Monoclinic Ga2AlB2Sb5 from first principles

Ga2AlB2Sb5 was derived from Ga2AlB2As5 (Cm; itself made from GaAs by substitution) by replacing As by Sb.

The geometry is from r2SCAN (our DFT code, 500 eV cutoff) under symmetry constraints. Values from the hybrid HSE06 (our DFT code) and PBEsol (our DFT code) follow a separate relaxation.

Computing times, on virtual CPUs of a shared AMD EPYC server
Method | k-points | One run
r2SCAN (our DFT code) | 6×5×6 | 2.1 min on 1 CPU
r2SCAN (VASP) | 6×5×6 | not given
PBEsol (our DFT code) | 6×5×6 | 80 s on 1 CPU
r2SCAN+D3(BJ) (our DFT code) | 6×5×6 | 2 min on 4 CPUs
MS-PBEl (VASP) | 6×5×6 | not given
B3LYP (our DFT code) | 4×3×4 | 80 s on 2 CPUs
HSE06 (our DFT code) | 4×3×4 | 67 s on 2 CPUs
One run is the wall time to compute the 10-atom cell from scratch, at fixed geometry with those k-points, plus any analysis of its bands, orbitals and charges, which differs between methods. Semilocal runs correct the energies, forces and stresses of B3LYP (our DFT code) and HSE06 (our DFT code) for a coarse k-mesh, and a single run's time leaves them out.

Spin-orbit coupling is left out of the properties listed below, though the crystal holds Sb. The HSE06 k-mesh is coarse, which can put its gap about 0.05 eV off.

Property | r2SCAN | HSE06 | PBEsol
Band gap (eV) | 0.34 | 0.64 | 0.02
Formation energy (eV/atom) | 0.097 | 0.089 | 0.184
Volume per atom (Å³) | 24.28 | 24.10 | 23.89
Bulk modulus (GPa) | n/a | n/a | 65

In r2SCAN the gap is indirect; the valence edge is mainly Sb p. The hybrid B3LYP in our DFT code disagrees on the band gap, giving 1.21 eV.

At 0 K, r2SCAN finds no imaginary vibration at the zone centre. In r2SCAN it is unstable against its elements.

The crystal is monoclinic (Cm). Its primitive cell in fractional coordinates:
a, b, c = 4.071, 5.763, 10.928 Å; α, β, γ = 105.2°, 100.73°, 90°
B 0.8081 0.7973 0.6162
B 0.3931 0.3816 0.7863
Al 0.2104 0.2106 0.4207
Ga 0.9883 0.9877 0.9766
Ga 0.5997 0.6052 0.1994
Sb 0.4879 0.2665 0.9758
Sb 0.099 0.8804 0.198
Sb 0.7126 0.4959 0.4252
Sb 0.3118 0.0238 0.6235
Sb 0.8891 0.6009 0.7782